Relaxed structures: RbLi2BiCl6

Films of RbLi2BiCl6 were cut with (10-10) or (11-20) faces. Each has the bulk's composition, and bare surfaces. Indices refer to the conventional cell of the ordered crystal (R-3). The in-plane lattice was held at the bulk's, and all atoms relaxed.

RbLi2BiCl6 (R-3), relaxed in vdW-DF-cx (SIESTA):
{"group": "R-3", "cell": {"a": 6.595, "c": 23.408}, "sites": [["Bi", "3b", 0, 0, 0.5], ["Cl", "18f", 0.0037, 0.3516, 0.4368], ["Li", "6c", 0, 0, 0.1686], ["Rb", "3a", 0, 0, 0]]}

The (11-20) surface of RbLi2BiCl6 (R-3), 9.9 Å film, relaxed in HSE06 (our DFT code):
30
Lattice="11.0441 0.0341 0 -3.0112 8.2708 0 0 0 21.8657" pbc="T T F"
Cl 8.904 1.837 6.563
Cl 0.89 4.401 6.649
Cl 3.573 6.837 6.57
Li 7.21 0.478 7.576
Bi 9.478 4.178 7.603
Rb 4.101 3.963 7.73
Li 1.541 6.59 7.695
Cl 4.698 0.82 8.471
Cl -0.966 6.527 8.848
Cl 7.153 4.132 8.999
Cl -0.577 3.124 9.689
Cl 7.981 0.422 9.875
Cl 2.347 5.751 9.975
Rb 0 0 10.933
Bi 5.522 0.017 10.933
Li 0.074 5.45 10.912
Li 7.959 2.855 10.954
Cl 5.686 2.554 11.89
Cl 0.052 7.883 11.991
Cl 8.61 5.181 12.177
Cl 0.88 4.173 12.867
Cl 8.999 1.778 13.018
Cl 3.335 7.485 13.395
Rb 3.932 4.342 14.136
Li 6.492 1.715 14.171
Bi -1.445 4.127 14.263
Li 0.823 7.827 14.29
Cl 7.143 3.904 15.216
Cl 4.46 1.468 15.295
Cl -0.871 6.468 15.303

The (11-20) surface of RbLi2BiCl6 (R-3), 9.9 Å film, relaxed in vdW-DF-cx (SIESTA):
30
Lattice="10.9033 0.0489 0 -2.9614 8.1619 0 0 0 21.8657" pbc="T T F"
Cl 8.812 1.811 6.52
Cl 3.493 6.729 6.501
Cl 0.89 4.3 6.619
Li 7.04 0.519 7.546
Bi 9.315 4.177 7.587
Li 1.437 6.53 7.686
Rb 4.02 3.938 7.78
Cl 4.599 0.843 8.453
Cl -0.928 6.536 8.826
Cl 6.999 4.236 9.044
Cl -0.56 3.086 9.749
Cl 7.923 0.446 9.843
Cl 2.344 5.616 9.996
Rb 0 0 10.933
Bi 5.452 0.024 10.933
Li 7.934 2.857 10.933
Li 0.008 5.354 10.932
Cl 5.598 2.595 11.87
Cl 0.018 7.765 12.023
Cl 8.502 5.125 12.117
Cl 0.943 3.975 12.821
Cl 8.87 1.675 13.04
Cl 3.343 7.367 13.413
Rb 3.922 4.273 14.086
Li 6.505 1.681 14.179
Bi -1.373 4.034 14.278
Li 0.902 7.692 14.32
Cl 7.052 3.911 15.246
Cl -0.87 6.4 15.345
Cl 4.449 1.482 15.365
